Monoclinic TiNbO4 from first principles

TiNbO4 was derived from TiVO4 (C2/m) by replacing V by W, then replacing W by Nb.

Method
The geometry is from r2SCAN (VASP, 520 eV cutoff) under symmetry constraints. Values from the machine-learned potential SevenNet-0 follow a separate relaxation.

Computing times, on virtual CPUs of a shared Intel Xeon server
Method | k-points | One run
r2SCAN (VASP) | 9×9×5 | not given
r2SCAN (GPAW) | 9×9×5 | 21 min on 8 CPUs
HSE06 (VASP) | 5×5×3 | not given
SevenNet-0 | n/a | under 1 s on 1 CPU
PBEsol+DMFT (w2dynamics) | 10×10×6 | not given
One run is the wall time to compute the 12-atom cell from scratch, at fixed geometry with those k-points, plus any analysis of its bands, orbitals and charges, which differs between methods. DMFT's k-points and times are for primitive cells, which can have fewer atoms, and one run covers its bands and all the iterations of its loop.

The density of states is a broadened average over interpolated bands, and can be 20% or more from the value at the Fermi level itself.

Structure
The crystal is monoclinic (C2/m). Its primitive cell in extended XYZ format, in Å:
12
Lattice="6.1314 -1.944 -0.0193 6.1314 1.944 -0.0193 -1.8837 0 6.4398" pbc="T T T"
O -0.88 0 5.563
O 11.259 0 0.838
O 0.807 0 3.17
O 9.572 0 3.231
O 2.965 0 0.976
O 7.414 0 5.425
O 3.027 0 5.272
O 7.352 0 1.129
Ti 0.855 0 1.238
Ti 9.524 0 5.163
Nb 0.998 0 4.97
Nb 9.381 0 1.431

Properties
Formation energy (eV/atom): r2SCAN gives −3.052
Volume per atom (Å³): r2SCAN gives 12.78, SevenNet-0 gives 13.25
Bulk modulus (GPa): SevenNet-0 gives 140
Density of states within 0.4 eV of E_F (states/eV per atom): r2SCAN gives 0.56

It has no band gap in r2SCAN, and the states at the Fermi level are mainly Ti d and Nb d. Dynamical mean-field theory (PBEsol+DMFT in w2dynamics; U = 3.1 eV and J = 0.48 eV on Nb d; U = 4.6 eV and J = 0.57 eV on Ti d; a static U of 8 eV on O p) describes the paramagnet at 600 K. Such results depend on U and J, and some true Mott insulators stay metals. The paramagnet is a Fermi liquid. It has a mass enhancement of 1.4 and no large unscreened d moment.

Experiment
A sample of this composition has been made, with a cell that fits P42/mnm (quoted by Hiroi, 2015).

Stability
At 0 K, SevenNet-0 finds no imaginary vibration at the zone centre.